Relaxed structures: Y4Zn3Ga

Hydrostatic pressure was applied to Y4Zn3Ga. The atoms and the lattice relaxed at each pressure.

Y4Zn3Ga (R-3m), at 1 GPa, relaxed in r2SCAN (VASP):
{"group": "R-3m", "cell": {"a": 5.015, "c": 24.626}, "sites": [["Ga", "3b", 0, 0, 0.5], ["Y", "6c", 0, 0, 0.1249], ["Y", "6c", 0, 0, 0.375], ["Zn", "3a", 0, 0, 0], ["Zn", "6c", 0, 0, 0.2523]]}

Y4Zn3Ga (R-3m), at 1 GPa, relaxed in PBEsol (VASP):
{"group": "R-3m", "cell": {"a": 4.955, "c": 24.324}, "sites": [["Ga", "3b", 0, 0, 0.5], ["Y", "6c", 0, 0, 0.1249], ["Y", "6c", 0, 0, 0.3749], ["Zn", "3a", 0, 0, 0], ["Zn", "6c", 0, 0, 0.2516]]}

Y4Zn3Ga (R-3m), at 2 GPa, relaxed in r2SCAN (VASP):
{"group": "R-3m", "cell": {"a": 4.992, "c": 24.511}, "sites": [["Ga", "3b", 0, 0, 0.5], ["Y", "6c", 0, 0, 0.1249], ["Y", "6c", 0, 0, 0.3749], ["Zn", "3a", 0, 0, 0], ["Zn", "6c", 0, 0, 0.2522]]}

Y4Zn3Ga (R-3m), at 2 GPa, relaxed in PBEsol (VASP):
{"group": "R-3m", "cell": {"a": 4.933, "c": 24.215}, "sites": [["Ga", "3b", 0, 0, 0.5], ["Y", "6c", 0, 0, 0.1248], ["Y", "6c", 0, 0, 0.3749], ["Zn", "3a", 0, 0, 0], ["Zn", "6c", 0, 0, 0.2515]]}

Y4Zn3Ga (R-3m), at 3 GPa, relaxed in r2SCAN (VASP):
{"group": "R-3m", "cell": {"a": 4.971, "c": 24.404}, "sites": [["Ga", "3b", 0, 0, 0.5], ["Y", "6c", 0, 0, 0.1248], ["Y", "6c", 0, 0, 0.3749], ["Zn", "3a", 0, 0, 0], ["Zn", "6c", 0, 0, 0.252]]}

Y4Zn3Ga (R-3m), at 3 GPa, relaxed in PBEsol (VASP):
{"group": "R-3m", "cell": {"a": 4.913, "c": 24.113}, "sites": [["Ga", "3b", 0, 0, 0.5], ["Y", "6c", 0, 0, 0.1248], ["Y", "6c", 0, 0, 0.3749], ["Zn", "3a", 0, 0, 0], ["Zn", "6c", 0, 0, 0.2514]]}
